Computed properties of Ga6AsBi5 (R3)

This crystal was built from Ga6AsSb5 (R3; itself made from GaSb by substitution) by replacing Sb by Bi.

Structure relaxed by r2SCAN in the program VASP. Relaxed separately: PBEsol (VASP) and the machine-learned potential PET-OMAD-S.

Computing times, on virtual CPUs of a shared Intel Xeon server
Method | k-points | One run
r2SCAN (VASP) | 6×6×6 | not given
r2SCAN (GPAW) | 6×6×6 | 8.1 min on 8 CPUs
PBEsol (VASP) | 6×6×6 | not given
MS0 (VASP) | 6×6×6 | not given
HSE06 (VASP) | 3×3×3 | not given
PET-OMAD-S | n/a | under 1 s on 1 CPU
One run is the wall time to compute the 12-atom cell from scratch, at fixed geometry with those k-points, plus any analysis of its bands, orbitals and charges, which differs between methods.

The density of states is a broadened average over interpolated bands, and can be 20% or more from the value at the Fermi level itself.

Method | Formation energy (eV/atom) | Volume per atom (Å³) | Bulk modulus (GPa) | Density of states within 0.4 eV of E_F (states/eV per atom)
r2SCAN | −0.057 | 30.25 | n/a | 0.07
PBEsol | 0.027 | 29.91 | n/a | 0.11
PET-OMAD-S | 0.019 | 29.95 | 42 | n/a

It has no band gap in r2SCAN, and the states at the Fermi level are mainly Bi p and Ga p.

At 0 K, PET-OMAD-S finds no imaginary vibration at the zone centre.

data_Ga6AsBi5
_symmetry_space_group_name_H-M 'R3'
_symmetry_Int_Tables_number 146
_cell_length_a 7.609
_cell_length_b 7.609
_cell_length_c 21.72
_cell_angle_alpha 90
_cell_angle_beta 90
_cell_angle_gamma 120
loop_
_atom_site_label
_atom_site_fract_x
_atom_site_fract_y
_atom_site_fract_z
Ga1 0.3613 0.0205 0.1643
Ga2 0 0 0.0053
Ga3 0 0 0.6745
Ga4 0 0 0.3277
As1 0 0 0.7911
Bi1 0.3418 0.0011 0.2913
Bi2 0 0 0.1302
Bi3 0 0 0.4541